Crystal record: Li2BiNbO6 (Fm-3m)

Li2BiNbO6 was built from Li2TaNbO6 (Fm-3m; itself made from K2TaNbO6 by substitution) by replacing Ta by Bi.

r2SCAN: meta-GGA DFT (VASP), gave the structure
HSE03: hybrid DFT (VASP), at the r2SCAN geometry
PBEsol: plane-wave DFT (VASP), relaxed for itself
PET-OMat-S: machine-learned potential, relaxed for itself

Computing times, on virtual CPUs of a shared Intel Xeon server
Method | k-points | One run
r2SCAN (VASP) | 6×6×6 | 2.3 min on 1 CPU
PBEsol (VASP) | 6×6×6 | 47 s on 1 CPU
revTPSS (VASP) | 6×6×6 | 2.8 min on 1 CPU
HSE03 (VASP) | 3×3×3 | 4 min on 2 CPUs
PET-OMat-S | n/a | 1.2 s on 1 CPU
One run is the wall time to compute the 10-atom cell from scratch, at fixed geometry with those k-points, plus any analysis of its bands, orbitals and charges, which differs between methods.

A machine-learned potential finds that this structure, once disturbed, distorts and gains at least 215 meV per atom. Spin-orbit coupling is left out of the properties listed below, though the crystal holds Bi.

Property | r2SCAN | HSE03 | PBEsol | PET-OMat-S
Band gap (eV) | 1.44 | 2.21 | 0.97 | n/a
Formation energy (eV/atom) | −1.854 | n/a | −1.751 | n/a
Volume per atom (Å³) | 12.92 | n/a | 12.91 | 13.57
Harmonic-mean electron mass (m_e) | 0.272 | n/a | 0.270 | n/a

In r2SCAN the gap is nearly direct; the valence edge is mainly O p; the conduction edge is mainly Bi s, Nb d and O p.

At 0 K, PBEsol finds a vibration that is very soft or unstable.

The crystal is cubic (Fm-3m). Its primitive cell in POSCAR format:
Li2BiNbO6
1.0
0 4.0128 4.0128
4.0128 0 4.0128
4.0128 4.0128 0
Li O Nb Bi
2 6 1 1
Direct
0.25 0.25 0.25
0.75 0.75 0.75
0.756 0.244 0.244
0.244 0.756 0.756
0.244 0.756 0.244
0.756 0.244 0.756
0.244 0.244 0.756
0.756 0.756 0.244
0 0 0
0.5 0.5 0.5

Nb has 6 O at 1.96 Å; Bi has 6 O at 2.05 Å.